Crystal record: Fe3Pb (P63/mmc)

This crystal was derived from Fe3Sn (P63/mmc) by replacing Sn by Pb.

Structure relaxed by r2SCAN in the program VASP. Also run on that structure: MS-PBEl (VASP). Relaxed separately: PBEsol (VASP) and the machine-learned potential SevenNet-0.

Computing times, on virtual CPUs of a shared AMD EPYC server
Method | k-points | One run
r2SCAN (VASP) | 8×8×9 | not given
r2SCAN (GPAW) | 8×8×9 | 4.1 min on 8 CPUs
PBEsol (VASP) | 8×8×9 | not given
MS-PBEl (VASP) | 8×8×9 | not given
SevenNet-0 | n/a | under 1 s on 1 CPU
PBEsol+DMFT (w2dynamics) | 10×10×10 | not given
One run is the wall time to compute the 8-atom cell from scratch, at fixed geometry with those k-points, plus any analysis of its bands, orbitals and charges, which differs between methods. DMFT's k-points and times are for primitive cells, which can have fewer atoms, and one run covers its bands and all the iterations of its loop.

r2SCAN tends to overstate a metal's moments. MS-PBEl is a meta-GGA “made simple”, meant for molecules on metals. The density of states is a broadened average over interpolated bands, and can be 20% or more from the value at the Fermi level itself. Bulk Fe3Pb was computed with parallel spins. At its relaxed geometry under PBEsol, the lower of two antiparallel starts ends about 45 meV per magnetic atom higher, and no other order was tried.

Property | Method and value
Formation energy (eV/atom) | r2SCAN gives 0.251, PBEsol gives 0.283, SevenNet-0 gives 0.268
Spin moment per atom (μB) | r2SCAN gives 2.07, PBEsol gives 1.77, MS-PBEl gives 1.97
Volume per atom (Å³) | r2SCAN gives 15.33, PBEsol gives 14.27, SevenNet-0 gives 14.40
Bulk modulus (GPa) | SevenNet-0 gives 59
Density of states at E_F (states/eV per atom) | r2SCAN gives 0.58, PBEsol gives 0.58, MS-PBEl gives 0.64

It has no band gap in r2SCAN, and the states at the Fermi level are mainly Fe d. Dynamical mean-field theory (PBEsol+DMFT in w2dynamics; U = 6.6 eV and J = 0.82 eV on Fe d) describes the paramagnet at 600 K. Such results depend on U and J. The paramagnet is a bad metal, in which d electrons of Fe scatter too strongly to form quasiparticles, so it has no mass enhancement. It has unscreened d moments of up to 2.1 μB.

At 0 K, SevenNet-0 finds no imaginary vibration in a supercell of 64 atoms. In r2SCAN it is unstable against its elements.

Hexagonal, P63/mmc (No. 194), with a = 5.707 Å, c = 4.349 Å
Fe 6h (0.2857, 0.1429, 1/4)
Pb 2c (1/3, 2/3, 1/4)